Relaxed structures: La2Au4CuGa3

The amount of Pd in La2Au4CuGa3 was varied, by putting it in place of one Au atom (site 3 of 3) in cells of 50, 20 and 10 atoms. In each cell the atoms and the lattice relaxed.

La2Au4CuGa3 (P-4m2), relaxed in LDA (GPAW):
{"group": "P-4m2", "cell": {"a": 4.417, "c": 10.093}, "sites": [["Au", "1c", 0.5, 0.5, 0.5], ["Au", "1d", 0, 0, 0.5], ["Au", "2g", 0, 0.5, 0.8763], ["Cu", "1a", 0, 0, 0], ["Ga", "1b", 0.5, 0.5, 0], ["Ga", "2g", 0, 0.5, 0.6314], ["La", "2g", 0, 0.5, 0.2407]]}

La2Au4CuGa3 (P-4m2), relaxed in HISS (our DFT code):
{"group": "P-4m2", "cell": {"a": 4.496, "c": 10.215}, "sites": [["Au", "1c", 0.5, 0.5, 0.5], ["Au", "1d", 0, 0, 0.5], ["Au", "2g", 0, 0.5, 0.8762], ["Cu", "1a", 0, 0, 0], ["Ga", "1b", 0.5, 0.5, 0], ["Ga", "2g", 0, 0.5, 0.6308], ["La", "2g", 0, 0.5, 0.2413]]}

Pd substituting for Au (site 3 of 3) in La2Au4CuGa3 (P-4m2), 5% Pd, relaxed in r2SCAN (our DFT code):
50
Lattice="4.5033 9.0005 0 -8.9991 4.4965 0 0 0 10.1432" pbc="T T T"
Au -6.748 4.508 1.241
Au -2.249 4.488 1.241
Au 2.246 4.497 1.248
Au -2.247 8.998 1.234
Au 2.259 9.003 1.248
La -4.482 2.245 2.432
La 0.001 6.741 2.434
La -4.515 6.751 2.432
La -4.496 11.256 2.434
La 0.001 2.25 2.487
Ga -2.247 8.998 3.744
Ga -6.741 4.484 3.754
Ga -2.256 4.512 3.754
Ga -6.734 9 3.762
Ga 2.24 8.996 3.762
Au -2.254 2.255 5.068
Au -4.499 4.498 5.078
Au 0.001 4.508 5.063
Au -6.743 6.741 5.068
Au 2.252 6.75 5.079
Au -2.248 6.759 5.075
Au -4.483 8.999 5.079
Au -0.011 8.997 5.079
Au -2.246 11.237 5.075
Au -4.495 13.488 5.063
Ga 0.001 2.25 6.403
Ga -4.491 6.747 6.399
Ga 0.002 6.754 6.401
Ga -4.496 11.242 6.401
Ga -0.003 11.249 6.399
La -6.759 4.515 7.7
La -2.239 4.481 7.7
La 2.235 4.49 7.695
La -2.247 8.998 7.713
La 2.27 9.01 7.695
Pd 0.001 2.25 8.835
Au -4.463 2.236 8.917
Au -0.009 6.706 8.919
Au -4.535 6.76 8.917
Au -4.485 11.291 8.919
Cu 0 0.086 10.136
Ga -2.161 2.244 10.115
Cu 0.002 4.413 10.136
Cu -4.499 4.498 10.138
Ga -2.272 6.742 10.142
Ga 2.252 6.75 10.141
Ga -6.837 6.752 10.115
Cu -4.505 9.024 10.141
Cu 0.011 8.972 10.141
Ga -2.222 11.255 10.142

Pd substituting for Au (site 3 of 3) in La2Au4CuGa3 (P-4m2), 5% Pd, relaxed in PBEsol (our DFT code):
50
Lattice="4.4572 8.9067 0 -8.893 4.4426 0 0 0 10.1043" pbc="T T T"
Au -2.216 8.9 1.191
Au -2.223 4.425 1.257
Au -6.665 4.469 1.257
Au 2.208 4.457 1.261
Au 2.254 8.901 1.261
La -4.412 2.205 2.396
La -4.477 6.689 2.396
La -0.006 6.657 2.398
La -4.426 11.143 2.398
La 0.002 2.226 2.546
Ga -6.646 4.405 3.744
Ga -2.243 4.489 3.744
Ga -2.216 8.9 3.68
Ga -6.623 8.913 3.751
Ga 2.192 8.887 3.751
Au -2.303 2.234 5.024
Au 0.01 4.535 5.017
Au -6.586 6.66 5.024
Au -4.441 13.265 5.017
Au -4.444 4.447 5.095
Au -2.205 6.713 5.064
Au 2.231 6.679 5.09
Au -4.397 8.89 5.074
Au -0.034 8.911 5.074
Au -2.227 11.087 5.064
Ga 0.002 2.226 6.221
Ga -4.397 6.673 6.422
Ga 0.006 6.713 6.427
Ga -4.437 11.087 6.427
Ga -0.034 11.127 6.422
La -2.209 4.414 7.667
La 2.201 4.436 7.664
La -6.68 4.48 7.667
La -2.216 8.9 7.729
La 2.261 8.922 7.664
Pd 0.002 2.226 8.628
Au -4.345 2.193 8.916
Au -0.024 6.56 8.918
Au -4.544 6.701 8.916
Au -4.408 11.241 8.918
Cu 0.007 0.195 10.103
Ga -2.041 2.21 10.084
Cu -0.002 4.257 10.103
Cu -4.444 4.447 10.098
Ga -2.282 6.642 10.1
Ga -6.848 6.683 10.084
Ga 2.231 6.679 10.097
Cu 0.041 8.83 10.091
Cu -4.473 8.971 10.091
Ga -2.149 11.159 10.1

Pd substituting for Au (site 3 of 3) in La2Au4CuGa3 (P-4m2), 5% Pd, relaxed in HISS (our DFT code):
50
Lattice="4.5124 9.0169 0 -9.0176 4.5048 0 0 0 10.1465" pbc="T T T"
Au -6.761 4.515 1.249
Au -2.255 4.498 1.249
Au -2.252 9.015 1.242
Au 2.249 4.504 1.253
Au 2.265 9.02 1.253
La -4.496 2.251 2.437
La -4.52 6.762 2.437
La 0.003 6.754 2.434
La -4.507 11.275 2.434
La 0.001 2.254 2.483
Ga -6.757 4.493 3.761
Ga -2.259 4.52 3.761
Ga -6.748 9.017 3.766
Ga -2.252 9.015 3.751
Ga 2.244 9.013 3.766
Au -2.257 2.258 5.07
Au -4.508 4.506 5.08
Au 0.003 4.516 5.066
Au -6.759 6.754 5.07
Au -2.251 6.772 5.075
Au 2.257 6.762 5.077
Au -4.494 9.02 5.082
Au -0.009 9.009 5.082
Au -2.253 11.257 5.075
Au -4.506 13.514 5.066
Ga 0.001 2.254 6.404
Ga -4.499 6.762 6.392
Ga 0.003 6.763 6.4
Ga -4.507 11.267 6.4
Ga -0.004 11.268 6.392
La -6.772 4.521 7.701
La -2.244 4.492 7.701
La 2.24 4.499 7.7
La -2.252 9.015 7.714
La 2.274 9.025 7.7
Pd 0.001 2.254 8.835
Au -4.477 2.243 8.907
Au -0.009 6.724 8.916
Au -4.54 6.77 8.907
Au -4.495 11.306 8.916
Cu 0.003 0.079 10.144
Ga -2.174 2.25 10.118
Cu -0.001 4.429 10.144
Cu -4.508 4.506 10.142
Ga -6.842 6.763 10.118
Ga -2.276 6.755 10.144
Ga 2.257 6.762 10.144
Cu -4.515 9.035 10.145
Cu 0.011 8.995 10.145
Ga -2.228 11.275 10.144

Pd substituting for Au (site 3 of 3) in La2Au4CuGa3 (P-4m2), 5% Pd, relaxed in HSE06 (our DFT code):
50
Lattice="4.5163 9.0256 0 -9.0285 4.5107 0 0 0 10.1707" pbc="T T T"
Au -2.256 9.024 1.242
Au -6.769 4.522 1.253
Au -2.259 4.502 1.253
Au 2.25 4.51 1.258
Au 2.267 9.028 1.258
La -4.499 2.253 2.439
La -4.529 6.77 2.439
La 0.001 6.76 2.439
La -4.513 11.288 2.439
La 0 2.256 2.49
Ga -6.764 4.498 3.768
Ga -2.264 4.525 3.768
Ga -6.756 9.027 3.774
Ga -2.256 9.024 3.755
Ga 2.245 9.022 3.774
Au -2.259 2.262 5.084
Au -4.514 4.512 5.094
Au 0.001 4.519 5.076
Au -6.768 6.761 5.084
Au -2.256 6.78 5.088
Au 2.259 6.769 5.093
Au -4.499 9.03 5.092
Au -0.012 9.019 5.092
Au -2.255 11.269 5.088
Au -4.513 13.53 5.076
Ga 0 2.256 6.425
Ga -4.507 6.77 6.411
Ga 0.001 6.769 6.416
Ga -4.512 11.279 6.416
Ga -0.005 11.279 6.411
La -6.781 4.529 7.72
La -2.246 4.494 7.72
La 2.24 4.502 7.718
La -2.256 9.024 7.733
La 2.278 9.036 7.718
Au -4.48 2.244 8.93
Pd 0 2.256 8.858
Au -0.01 6.729 8.935
Au -4.548 6.779 8.93
Au -4.502 11.32 8.935
Ga -2.172 2.251 10.141
Ga -6.856 6.772 10.141
Cu 0.003 0.08 10.167
Cu -0.002 4.433 10.167
Cu -4.514 4.512 10.165
Ga -2.28 6.76 10.168
Ga 2.259 6.769 10.168
Cu -4.523 9.047 10.169
Cu 0.011 9.002 10.169
Ga -2.232 11.288 10.168

Pd substituting for Au (site 3 of 3) in La2Au4CuGa3 (P-4m2), 12.5% Pd, relaxed in r2SCAN (our DFT code):
20
Lattice="-4.4624 4.4881 0 -4.4624 -4.4881 0 4.4624 0 10.2063" pbc="T T T"
Au -6.694 0 1.257
Au -2.231 0 1.257
La -4.462 -2.244 2.448
La -4.462 2.244 2.496
Ga -6.694 0 3.773
Ga -2.231 0 3.773
Au -2.235 -2.244 5.102
Au -4.462 -0.002 5.112
Au 0 0.002 5.112
Au -2.228 2.244 5.102
Ga 0 -2.244 6.454
Ga 0 2.244 6.466
La -2.231 0 7.741
La 2.231 0 7.741
Pd 0 2.244 8.898
Au 0 -2.244 9.005
Cu 0 0.066 10.181
Ga -2.149 2.244 10.187
Ga 2.149 2.244 10.187
Cu 0 4.422 10.181

Pd substituting for Au (site 3 of 3) in La2Au4CuGa3 (P-4m2), 12.5% Pd, relaxed in PBEsol (our DFT code):
20
Lattice="-4.4034 4.4359 0 -4.4034 -4.4359 0 4.4034 0 10.1982" pbc="T T T"
Au -6.605 0 1.27
Au -2.202 0 1.27
La -4.403 -2.218 2.434
La -4.403 2.218 2.484
Ga -6.605 0 3.763
Ga -2.202 0 3.763
Au -2.192 -2.218 5.095
Au -4.403 0.011 5.111
Au 0 -0.011 5.111
Au -2.211 2.218 5.095
Ga 0 2.218 6.439
Ga 0 -2.218 6.482
La -2.202 0 7.748
La 2.202 0 7.748
Pd 0 2.218 8.849
Au 0 -2.218 9.012
Cu 0 0.081 10.172
Ga -2.104 2.218 10.18
Ga 2.104 2.218 10.18
Cu 0 4.355 10.172

Pd substituting for Au (site 3 of 3) in La2Au4CuGa3 (P-4m2), 12.5% Pd, relaxed in HISS (our DFT code):
20
Lattice="-4.5183 4.5189 0 -4.5183 -4.5189 0 4.5183 0 10.0556" pbc="T T T"
Au -6.778 0 1.219
Au -2.259 0 1.219
La -4.518 -2.259 2.417
La -4.518 2.259 2.474
Ga -6.778 0 3.724
Ga -2.259 0 3.724
Au -2.275 -2.259 5.03
Au -4.518 -0.014 5.034
Au 0 0.014 5.034
Au -2.243 2.259 5.03
Ga 0 -2.259 6.334
Ga 0 2.259 6.39
La -2.259 0 7.613
La 2.259 0 7.613
Pd 0 2.259 8.812
Au 0 -2.259 8.859
Cu 0 0.044 10.046
Ga -2.196 2.259 10.026
Ga 2.196 2.259 10.026
Cu 0 4.475 10.046

Pd substituting for Au (site 3 of 3) in La2Au4CuGa3 (P-4m2), 12.5% Pd, relaxed in HSE06 (our DFT code):
20
Lattice="-4.5219 4.5241 0 -4.5219 -4.5241 0 4.5219 0 10.0839" pbc="T T T"
Au -6.783 0 1.226
Au -2.261 0 1.226
La -4.522 -2.262 2.422
La -4.522 2.262 2.479
Ga -6.783 0 3.734
Ga -2.261 0 3.734
Au -2.276 -2.262 5.046
Au -4.522 -0.014 5.047
Au 0 0.014 5.047
Au -2.246 2.262 5.046
Ga 0 -2.262 6.353
Ga 0 2.262 6.41
La -2.261 0 7.635
La 2.261 0 7.635
Pd 0 2.262 8.835
Au 0 -2.262 8.884
Cu 0 0.045 10.071
Ga -2.195 2.262 10.054
Ga 2.195 2.262 10.054
Cu 0 4.479 10.071

Pd substituting for Au (site 3 of 3) in La2Au4CuGa3 (P-4m2), 25% Pd, relaxed in r2SCAN (our DFT code):
10
Lattice="4.3975 0 0 0 4.4697 0 0 0 10.3174" pbc="T T T"
Au 2.199 0 1.273
La 0 2.235 2.497
Ga 2.199 0 3.795
Au 0 0 5.182
Au 2.199 2.235 5.155
Ga 0 2.235 6.584
La 2.199 0 7.831
Pd 0 2.235 9.051
Cu 0 0 10.261
Ga 2.199 2.235 10.276

Pd substituting for Au (site 3 of 3) in La2Au4CuGa3 (P-4m2), 25% Pd, relaxed in PBEsol (our DFT code):
10
Lattice="4.3342 0 0 0 4.4214 0 0 0 10.3078" pbc="T T T"
Au 2.167 0 1.287
La 0 2.211 2.483
Ga 2.167 0 3.785
Au 2.167 2.211 5.142
Au 0 0 5.185
Ga 0 2.211 6.581
La 2.167 0 7.839
Pd 0 2.211 9.026
Cu 0 0 10.246
Ga 2.167 2.211 10.273

Pd substituting for Au (site 3 of 3) in La2Au4CuGa3 (P-4m2), 25% Pd, relaxed in LDA (GPAW):
10
Lattice="4.3313 0 0 0 4.3859 0 0 0 10.1869" pbc="T T T"
Au 2.166 0 1.261
La 0 2.193 2.45
Ga 2.166 0 3.743
Au 0 0 5.121
Au 2.166 2.193 5.095
Ga 0 2.193 6.519
La 2.166 0 7.746
Pd 0 2.193 8.932
Cu 0 0 10.125
Ga 2.166 2.193 10.13

Pd substituting for Au (site 3 of 3) in La2Au4CuGa3 (P-4m2), 25% Pd, relaxed in HISS (our DFT code):
10
Lattice="4.3953 0 0 0 4.4818 0 0 0 10.3453" pbc="T T T"
Au 2.198 0 1.283
La 0 2.241 2.522
Ga 2.198 0 3.805
Au 0 0 5.198
Au 2.198 2.241 5.164
Ga 0 2.241 6.594
La 2.198 0 7.836
Pd 0 2.241 9.064
Cu 0 0 10.293
Ga 2.198 2.241 10.312

Pd substituting for Au (site 3 of 3) in La2Au4CuGa3 (P-4m2), 25% Pd, relaxed in HSE06 (our DFT code):
10
Lattice="4.393 0 0 0 4.4827 0 0 0 10.3914" pbc="T T T"
Au 2.197 0 1.295
La 0 2.241 2.528
Ga 2.197 0 3.82
Au 0 0 5.224
Au 2.197 2.241 5.187
Ga 0 2.241 6.629
La 2.197 0 7.875
Pd 0 2.241 9.101
Cu 0 0 10.336
Ga 2.197 2.241 10.354
